Hf2WS2Se4 (Cm)

Hf2WS2Se4 was built from Hf2TaS2Se4 (Cm; itself made from HfSe2 by substitution) by replacing Ta by W.

How was it computed?
VASP relaxed the cell in rev-vdW-DF2, with PBE PAW potentials (S, Se, Hf_pv, W_sv), a 500 eV cutoff, Gaussian smearing of 0.1 eV. That geometry also served for the hybrid HSE06+D3(BJ) (VASP).

Computing times, on virtual CPUs of a shared Intel Xeon server
Method | k-points | One run
rev-vdW-DF2 (VASP) | 8×5×8 | not given
r2SCAN+D3(BJ) (GPAW) | 8×5×8 | 8 min on 8 CPUs
r2SCAN-L (VASP) | 8×5×8 | not given
HSE06+D3(BJ) (VASP) | 8×6×8 | not given
One run is the wall time to compute the 9-atom cell from scratch, at fixed geometry with those k-points, plus any analysis of its bands, orbitals and charges, which differs between methods. HSE06+D3(BJ) (VASP) takes its exact exchange from every second k-point along each axis.

A machine-learned potential finds that this structure, once disturbed, distorts and gains at least 30 meV per atom. The formation energy's elemental references include the S8 molecule. HSE06+D3(BJ) tends to make a metal's bands too wide and its moments too large, so a GGA is often nearer to measurement. The density of states is a broadened average over interpolated bands, and can be 20% or more from the value at the Fermi level itself.

Where are the atoms?
The crystal is monoclinic (Cm). Its primitive cell in POSCAR format:
Hf2WS2Se4
1.0
0 3.5294 0
-0.0309 0 6.0958
9.2156 -1.7647 -0.048
S Se Hf W
2 4 2 1
Direct
0.8832 0.7555 0.7664
0.4409 0.2499 0.8818
0.2279 0.7269 0.4557
0.7846 0.2669 0.5693
0.5536 0.7339 0.1072
0.1113 0.2664 0.2227
0.9923 0.0021 0.9845
0.6702 0.9999 0.3404
0.336 0.9984 0.672

What does the calculation predict?
Property | Method and value
Formation energy (eV/atom) | rev-vdW-DF2 gives −1.060
Volume per atom (Å³) | rev-vdW-DF2 gives 22.03
Density of states at E_F (states/eV per atom) | rev-vdW-DF2 gives 0.50, HSE06+D3(BJ) gives 0.27

It has no band gap in rev-vdW-DF2. It has none in HSE06+D3(BJ) either.